Relaxed structures: Cd5SeTe4

Biaxial strain was applied to Cd5SeTe4 in the (0001) plane. Positive strain is tensile. Indices refer to the conventional cell of the ordered crystal (R3m). On the cubic axes of the simpler crystal in which Se and Te aren't told apart, (0001) is of the type {111}. The atoms and the rest of the lattice relaxed, so that the only stress is the imposed one.

Cd5SeTe4 (R3m), -1.2% biaxial strain in the (0001) plane, relaxed in PBEsol (VASP):
{"group": "R3m", "cell": {"a": 4.483, "c": 56.058}, "sites": [["Cd", "3a", 0, 0, 0.0029], ["Cd", "3a", 0, 0, 0.1996], ["Cd", "3a", 0, 0, 0.3967], ["Cd", "3a", 0, 0, 0.6011], ["Cd", "3a", 0, 0, 0.7981], ["Se", "3a", 0, 0, 0.3497], ["Te", "3a", 0, 0, 0.1497], ["Te", "3a", 0, 0, 0.5512], ["Te", "3a", 0, 0, 0.7482], ["Te", "3a", 0, 0, 0.9527]]}

Cd5SeTe4 (R3m), -2.4% biaxial strain in the (0001) plane, relaxed in PBEsol (VASP):
{"group": "R3m", "cell": {"a": 4.429, "c": 56.632}, "sites": [["Cd", "3a", 0, 0, 0.0026], ["Cd", "3a", 0, 0, 0.1993], ["Cd", "3a", 0, 0, 0.3964], ["Cd", "3a", 0, 0, 0.6008], ["Cd", "3a", 0, 0, 0.7978], ["Se", "3a", 0, 0, 0.35], ["Te", "3a", 0, 0, 0.15], ["Te", "3a", 0, 0, 0.5515], ["Te", "3a", 0, 0, 0.7486], ["Te", "3a", 0, 0, 0.953]]}

Cd5SeTe4 (R3m), -3.6% biaxial strain in the (0001) plane, relaxed in PBEsol (VASP):
{"group": "R3m", "cell": {"a": 4.374, "c": 57.242}, "sites": [["Cd", "3a", 0, 0, 0.0022], ["Cd", "3a", 0, 0, 0.199], ["Cd", "3a", 0, 0, 0.3961], ["Cd", "3a", 0, 0, 0.6004], ["Cd", "3a", 0, 0, 0.7975], ["Se", "3a", 0, 0, 0.3503], ["Te", "3a", 0, 0, 0.1504], ["Te", "3a", 0, 0, 0.5518], ["Te", "3a", 0, 0, 0.7489], ["Te", "3a", 0, 0, 0.9533]]}

Cd5SeTe4 (R3m), -3.6% biaxial strain in the (0001) plane, other dimensions held, relaxed in PBEsol (VASP):
{"group": "R3m", "cell": {"a": 4.374, "c": 55.481}, "sites": [["Cd", "3a", 0, 0, 0.0028], ["Cd", "3a", 0, 0, 0.1994], ["Cd", "3a", 0, 0, 0.3963], ["Cd", "3a", 0, 0, 0.6009], ["Cd", "3a", 0, 0, 0.7978], ["Se", "3a", 0, 0, 0.3497], ["Te", "3a", 0, 0, 0.15], ["Te", "3a", 0, 0, 0.5515], ["Te", "3a", 0, 0, 0.7484], ["Te", "3a", 0, 0, 0.9531]]}
